Relaxed structures: In2GaAlN4

Shear strain was applied to In2GaAlN4 between [100] and [010]. The strain is the decrease of the right angle between them, in hundredths of a radian. Indices refer to the conventional cell of the ordered crystal (P21). Only the atoms relaxed in the strained cells.

In2GaAlN4 (P21), relaxed in PBEsol:
{"group": "P2_1", "cell": {"a": 6.638, "b": 5.352, "c": 6.732, "beta": 119.53}, "sites": [["Al", "2a", 0.0834, 0.5037, 0.9193], ["Ga", "2a", 0.4135, 0.0035, 0.0793], ["In", "2a", 0.0755, 0.5032, 0.4022], ["In", "2a", 0.422, 0.0045, 0.5955], ["N", "2a", 0.0683, 0.1024, 0.3882], ["N", "2a", 0.0918, 0.1438, 0.9451], ["N", "2a", 0.3971, 0.6337, 0.055], ["N", "2a", 0.4274, 0.6052, 0.6061]]}

In2GaAlN4 (P21), +1.5% shear strain between [100] and [010], relaxed in PBEsol:
16
Lattice="6.6382 0.0498 -0.0001 0.0401 5.352 0 -3.3181 -0.0249 5.8576" pbc="T T T"
N 2.474 3.41 0.322
N 5.867 3.49 0.322
Ga 2.482 0.037 0.465
Al 5.816 0.064 0.473
N -0.831 0.542 2.274
N 2.497 0.582 2.307
In -0.806 2.687 2.356
In 2.522 2.718 2.369
In 0.832 0.03 3.488
In 4.16 0.048 3.501
N 0.849 3.246 3.551
N 4.178 3.255 3.584
Al -2.477 2.677 5.385
Ga 0.859 2.701 5.393
N 0.867 0.722 5.535
N -2.526 0.751 5.536

In2GaAlN4 (P21), +3% shear strain between [100] and [010], relaxed in PBEsol:
16
Lattice="6.6382 0.0996 -0.0001 0.0803 5.352 0 -3.3181 -0.0498 5.8576" pbc="T T T"
N 2.494 3.429 0.323
N 5.887 3.534 0.323
Ga 2.482 0.056 0.465
Al 5.816 0.108 0.473
N -0.828 0.536 2.273
N 2.501 0.6 2.307
In -0.779 2.681 2.356
In 2.548 2.737 2.369
In 0.839 0.036 3.488
In 4.167 0.079 3.501
N 0.872 3.252 3.551
N 4.202 3.286 3.584
Al -2.457 2.658 5.384
Ga 0.879 2.707 5.393
N -2.526 0.732 5.535
N 0.867 0.729 5.534

In2GaAlN4 (P21), +4.5% shear strain between [100] and [010], relaxed in PBEsol:
16
Lattice="6.6382 0.1494 -0.0001 0.1204 5.352 0 -3.3181 -0.0747 5.8576" pbc="T T T"
N 2.514 3.448 0.323
N 5.907 3.578 0.324
Ga 2.482 0.074 0.465
Al 5.815 0.151 0.473
N -0.825 0.53 2.273
N 2.504 0.619 2.307
In -0.752 2.674 2.356
In 2.575 2.755 2.37
In 0.845 0.042 3.488
In 4.174 0.109 3.501
N 0.895 3.259 3.551
N 4.225 3.317 3.584
Al -2.437 2.639 5.384
Ga 0.9 2.714 5.393
N -2.526 0.713 5.535
N 0.867 0.735 5.533
